Computed properties of Eu2CrMnAs4 (Imm2)

This crystal was modelled from Eu2CrMnBi4 (I-4m2; itself made from EuMnBi2 by substitution) by replacing Bi by As.

Structure relaxed by PBE in a DFT program. Relaxed separately: the machine-learned potential PET-OMat-S.

Computing times, on virtual CPUs of a shared Intel Xeon (Granite Rapids) server
Method | k-points | One run
PBE | 8×8×8 | 77 s on 16 CPUs
PET-OMat-S | n/a | under 1 s on 1 CPU
One run is the wall time to compute the 8-atom cell from scratch, at fixed geometry with those k-points, plus any analysis of its bands, orbitals and charges, which differs between methods.

A machine-learned potential finds that this structure, once disturbed, distorts and gains at least 5 meV per atom. The relaxed crystal lies within 0.1 Å of the higher symmetry I-4m2. In a test of crystals so near a higher symmetry, about one in twenty had stopped over 1 meV per atom short of its minimum. The density of states is a broadened average over interpolated bands, and can be 20% or more from the value at the Fermi level itself. The orbitals' densities at the program's own Fermi level add up to more than the PBE density of states. Two such values in three are over 10% too low, and some by half. In a related crystal, the formation energy, spin moment per atom and density of states at E_F still moved on a denser k-mesh. The formation energy's elemental references include antiferromagnetic fcc Mn. PBE: Without U the 4f levels lie too near the Fermi level. Bulk Eu2CrMnAs4 was computed with one antiparallel order, which can lower its symmetry. At its relaxed geometry under PBE, the parallel order ends about 130 meV per magnetic atom higher, and no other order was tried.

data_Eu2CrMnAs4
_symmetry_space_group_name_H-M 'Imm2'
_symmetry_Int_Tables_number 44
_cell_length_a 3.949
_cell_length_b 3.975
_cell_length_c 21.216
_cell_angle_alpha 90
_cell_angle_beta 90
_cell_angle_gamma 90
loop_
_atom_site_label
_atom_site_fract_x
_atom_site_fract_y
_atom_site_fract_z
Cr1 0.5 0 0.2504
Mn1 0 0.5 0.2507
Eu1 0 0 0.8877
Eu2 0 0 0.1114
As1 0 0.5 0.4998
As2 0.5 0 0.4994
As3 0 0 0.6772
As4 0 0 0.3235

At 0 K, PET-OMat-S finds it unstable, with imaginary vibration at the zone centre (down to 114i cm⁻¹).

Property | Method and value
Formation energy (eV/atom) | PBE gives −0.733, PET-OMat-S gives −0.684
Spin moment per atom (μB) | PBE gives 0.07
Volume per atom (Å³) | PBE gives 20.81, PET-OMat-S gives 20.63
Density of states at E_F (states/eV per atom) | PBE gives 0.91

It has no band gap in PBE, and the states at the Fermi level are mainly Eu f.